Relaxed structures: TaVSSe3

In TaVSSe3, every Ta atom was replaced by Nb, Mo or W. Each began in the structure of TaVSSe3, and the atoms and the lattice relaxed within its symmetry.

NbVSSe3 (P3m1), spin-polarized, relaxed in r2SCAN+rVV10 (VASP) (doubtful):
{"group": "P3m1", "cell": {"a": 3.427, "c": 12.21}, "sites": [["Nb", "1b", "1/3", "2/3", 0.4906], ["S", "1a", 0, 0, 0.3689], ["Se", "1a", 0, 0, 0.879], ["Se", "1c", "2/3", "1/3", 0.1287], ["Se", "1c", "2/3", "1/3", 0.6289], ["V", "1b", "1/3", "2/3", 0.0039]]}

MoVSSe3 (P3m1), unstable to distortion according to a learned potential, relaxed in rev-vdW-DF2 (VASP):
{"group": "P3m1", "cell": {"a": 3.281, "c": 12.382}, "sites": [["Mo", "1b", "1/3", "2/3", 0.4879], ["S", "1a", 0, 0, 0.3661], ["Se", "1a", 0, 0, 0.8774], ["Se", "1c", "2/3", "1/3", 0.1339], ["Se", "1c", "2/3", "1/3", 0.6288], ["V", "1b", "1/3", "2/3", 0.0059]]}

MoVSSe3 (P3m1), unstable to distortion according to a learned potential, relaxed in r2SCAN+rVV10 (VASP):
{"group": "P3m1", "cell": {"a": 3.302, "c": 12.449}, "sites": [["Mo", "1b", "1/3", "2/3", 0.4887], ["S", "1a", 0, 0, 0.3694], ["Se", "1a", 0, 0, 0.8796], ["Se", "1c", "2/3", "1/3", 0.1309], ["Se", "1c", "2/3", "1/3", 0.626], ["V", "1b", "1/3", "2/3", 0.0054]]}

WVSSe3 (P3m1), unstable to distortion according to a learned potential, relaxed in rev-vdW-DF2 (VASP):
{"group": "P3m1", "cell": {"a": 3.288, "c": 12.42}, "sites": [["S", "1a", 0, 0, 0.3672], ["Se", "1a", 0, 0, 0.8773], ["Se", "1c", "2/3", "1/3", 0.1327], ["Se", "1c", "2/3", "1/3", 0.6288], ["V", "1b", "1/3", "2/3", 0.0051], ["W", "1b", "1/3", "2/3", 0.4889]]}

WVSSe3 (P3m1), unstable to distortion according to a learned potential, relaxed in r2SCAN+rVV10 (VASP):
{"group": "P3m1", "cell": {"a": 3.305, "c": 12.482}, "sites": [["S", "1a", 0, 0, 0.3705], ["Se", "1a", 0, 0, 0.8796], ["Se", "1c", "2/3", "1/3", 0.13], ["Se", "1c", "2/3", "1/3", 0.6258], ["V", "1b", "1/3", "2/3", 0.0049], ["W", "1b", "1/3", "2/3", 0.4892]]}
